Relaxed structures: PdF2

Films of PdF2 with (001) faces were cut to different thicknesses. Each has the bulk's composition, and bare surfaces. The in-plane lattice was held at the bulk's, and all atoms relaxed.

The (001) surface of PdF2 (P42/mnm), 3.5 Å film, relaxed in PBEsol (GPAW):
6
Lattice="4.8419 0 0 0 4.8419 0 0 0 14.73" pbc="T T F"
Pd 0 0 6.636
F 1.364 1.364 6.577
F 3.477 3.477 6.577
Pd 2.421 2.421 8.094
F 3.785 1.057 8.153
F 1.057 3.785 8.153

The (001) surface of PdF2 (P42/mnm), 5.2 Å film, relaxed in PBEsol (GPAW):
9
Lattice="4.8419 0 0 0 4.8419 0 0 0 16.4601" pbc="T T F"
Pd 0 0 6.617
F 1.408 1.408 6.657
F 3.434 3.434 6.657
F 3.805 1.037 8.23
Pd 2.421 2.421 8.23
F 1.037 3.805 8.23
Pd 0 0 9.843
F 1.408 1.408 9.803
F 3.434 3.434 9.803

The (001) surface of PdF2 (P42/mnm), 6.9 Å film, relaxed in PBEsol (GPAW):
12
Lattice="4.8419 0 0 0 4.8419 0 0 0 18.1901" pbc="T T F"
Pd 0 0 6.602
F 1.408 1.408 6.639
F 3.434 3.434 6.639
Pd 2.421 2.421 8.198
F 3.869 0.973 8.368
F 0.973 3.869 8.368
F 1.448 1.448 9.822
F 3.394 3.394 9.822
Pd 0 0 9.993
F 3.829 1.013 11.552
Pd 2.421 2.421 11.588
F 1.013 3.829 11.552

The (001) surface of PdF2 (P42/mnm), 8.7 Å film, relaxed in PBEsol (GPAW):
15
Lattice="4.8419 0 0 0 4.8419 0 0 0 19.9202" pbc="T T F"
Pd 0 0 6.59
F 1.407 1.407 6.645
F 3.435 3.435 6.645
Pd 2.421 2.421 8.217
F 3.852 0.99 8.336
F 0.99 3.852 8.336
Pd 0 0 9.96
F 1.488 1.488 9.96
F 3.354 3.354 9.96
F 3.852 0.99 11.584
F 0.99 3.852 11.584
Pd 2.421 2.421 11.704
Pd 0 0 13.33
F 1.407 1.407 13.275
F 3.435 3.435 13.275
